Computed properties of MgCd2Hg2S5 (C2/m)

This crystal was modelled from MgCd2Hg2Te5 (C2/m; itself made from CdTe by substitution) by replacing Te by S.

How was it computed?
We optimised the atoms and lattice with plane-wave r2SCAN in VASP, keeping the symmetry. We then ran OFR2 (VASP) on the result. For comparison we relaxed it with PBEsol (VASP) and the machine-learned potential PET-OMAD-S.

Computing times, on virtual CPUs of a shared Intel Xeon server
Method | k-points | One run
r2SCAN (VASP) | 9×9×9 | 4.3 min on 8 CPUs
PBEsol (VASP) | 9×9×9 | 3.4 min on 4 CPUs
OFR2 (VASP) | 9×9×9 | 4.8 min on 4 CPUs
PET-OMAD-S | n/a | under 1 s on 1 CPU
One run is the wall time to compute the 10-atom cell from scratch, at fixed geometry with those k-points, plus any analysis of its bands, orbitals and charges, which differs between methods.

A machine-learned potential finds that this structure, once disturbed, distorts and gains at least 24 meV per atom. The formation energy's elemental references include the S8 molecule. OFR2 is an orbital-free form of r2SCAN, made for metals, which takes the density's Laplacian in place of the kinetic energy density. The density of states is a broadened average over interpolated bands, and can be 20% or more from the value at the Fermi level itself.

What does the calculation predict?
Property | r2SCAN | PBEsol | PET-OMAD-S | OFR2
Formation energy (eV/atom) | −0.608 | −0.502 | −0.520 | n/a
Volume per atom (Å³) | 20.24 | 19.68 | 19.56 | n/a
Bulk modulus (GPa) | n/a | n/a | 73 | n/a
Density of states at E_F (states/eV per atom) | 0.13 | 0.24 | n/a | 0.21

It has no band gap in r2SCAN, and the states at the Fermi level are mainly S p.

What is known of its stability?
At 0 K, PET-OMAD-S finds it unstable, with imaginary vibration at the zone centre (down to 103i cm⁻¹).

Where are the atoms?
data_MgCd2Hg2S5
_symmetry_space_group_name_H-M 'C2/m'
_symmetry_Int_Tables_number 12
_cell_length_a 12.729
_cell_length_b 3.825
_cell_length_c 9.458
_cell_angle_alpha 90
_cell_angle_beta 118.46
_cell_angle_gamma 90
loop_
_atom_site_label
_atom_site_fract_x
_atom_site_fract_y
_atom_site_fract_z
Mg1 0 0 0.5
Cd1 0.1968 0 0.3042
S1 0.4 0 0.5889
S2 0.1932 0 0.7865
S3 0 0 0
Hg1 0.3976 0 0.1017